Relaxed structures: SiC

A uniaxial stress strained SiC along [0001]. Positive strain is tensile. The atoms and the rest of the lattice relaxed, so that the only stress is the imposed one.

SiC (P-6m2), -1% uniaxial strain along [0001], relaxed in r2SCAN+rVV10 (VASP):
{"group": "P-6m2", "cell": {"a": 3.079, "c": 6.759}, "sites": [["C", "1a", 0, 0, 0], ["C", "1f", "2/3", "1/3", 0.5], ["Si", "1b", 0, 0, 0.5], ["Si", "1c", "1/3", "2/3", 0]]}

SiC (P-6m2), -1% uniaxial strain along [0001], relaxed in rev-vdW-DF2 (Quantum ESPRESSO):
{"group": "P-6m2", "cell": {"a": 3.102, "c": 6.554}, "sites": [["C", "1a", 0, 0, 0], ["C", "1f", "2/3", "1/3", 0.5], ["Si", "1b", 0, 0, 0.5], ["Si", "1c", "1/3", "2/3", 0]]}

SiC (P-6m2), -1% uniaxial strain along [0001], relaxed in LDA (GPAW):
{"group": "P-6m2", "cell": {"a": 3.077, "c": 6.316}, "sites": [["C", "1a", 0, 0, 0], ["C", "1f", "2/3", "1/3", 0.5], ["Si", "1b", 0, 0, 0.5], ["Si", "1c", "1/3", "2/3", 0]]}

SiC (P-6m2), -2% uniaxial strain along [0001], relaxed in r2SCAN+rVV10 (VASP):
{"group": "P-6m2", "cell": {"a": 3.079, "c": 6.691}, "sites": [["C", "1a", 0, 0, 0], ["C", "1f", "2/3", "1/3", 0.5], ["Si", "1b", 0, 0, 0.5], ["Si", "1c", "1/3", "2/3", 0]]}

SiC (P-6m2), -2% uniaxial strain along [0001], relaxed in rev-vdW-DF2 (Quantum ESPRESSO):
{"group": "P-6m2", "cell": {"a": 3.102, "c": 6.488}, "sites": [["C", "1a", 0, 0, 0], ["C", "1f", "2/3", "1/3", 0.5], ["Si", "1b", 0, 0, 0.5], ["Si", "1c", "1/3", "2/3", 0]]}

SiC (P-6m2), -2% uniaxial strain along [0001], relaxed in LDA (GPAW):
{"group": "P-6m2", "cell": {"a": 3.077, "c": 6.252}, "sites": [["C", "1a", 0, 0, 0], ["C", "1f", "2/3", "1/3", 0.5], ["Si", "1b", 0, 0, 0.5], ["Si", "1c", "1/3", "2/3", 0]]}

SiC (P-6m2), -3% uniaxial strain along [0001], relaxed in r2SCAN+rVV10 (VASP):
{"group": "P-6m2", "cell": {"a": 3.079, "c": 6.623}, "sites": [["C", "1a", 0, 0, 0], ["C", "1f", "2/3", "1/3", 0.5], ["Si", "1b", 0, 0, 0.5], ["Si", "1c", "1/3", "2/3", 0]]}

SiC (P-6m2), -3% uniaxial strain along [0001], relaxed in rev-vdW-DF2 (Quantum ESPRESSO):
{"group": "P-6m2", "cell": {"a": 3.103, "c": 6.422}, "sites": [["C", "1a", 0, 0, 0], ["C", "1f", "2/3", "1/3", 0.5], ["Si", "1b", 0, 0, 0.5], ["Si", "1c", "1/3", "2/3", 0]]}

SiC (P-6m2), -3% uniaxial strain along [0001], relaxed in LDA (GPAW):
{"group": "P-6m2", "cell": {"a": 3.077, "c": 6.188}, "sites": [["C", "1a", 0, 0, 0], ["C", "1f", "2/3", "1/3", 0.5], ["Si", "1b", 0, 0, 0.5], ["Si", "1c", "1/3", "2/3", 0]]}

SiC (P-6m2), -3% uniaxial strain along [0001], other dimensions held, relaxed in r2SCAN+rVV10 (VASP):
{"group": "P-6m2", "cell": {"a": 3.079, "c": 6.623}, "sites": [["C", "1a", 0, 0, 0], ["C", "1f", "2/3", "1/3", 0.5], ["Si", "1b", 0, 0, 0.5], ["Si", "1c", "1/3", "2/3", 0]]}

SiC (P-6m2), -3% uniaxial strain along [0001], other dimensions held, relaxed in rev-vdW-DF2 (Quantum ESPRESSO):
{"group": "P-6m2", "cell": {"a": 3.102, "c": 6.422}, "sites": [["C", "1a", 0, 0, 0], ["C", "1f", "2/3", "1/3", 0.5], ["Si", "1b", 0, 0, 0.5], ["Si", "1c", "1/3", "2/3", 0]]}

SiC (P-6m2), -3% uniaxial strain along [0001], other dimensions held, relaxed in LDA (GPAW):
{"group": "P-6m2", "cell": {"a": 3.077, "c": 6.188}, "sites": [["C", "1a", 0, 0, 0], ["C", "1f", "2/3", "1/3", 0.5], ["Si", "1b", 0, 0, 0.5], ["Si", "1c", "1/3", "2/3", 0]]}
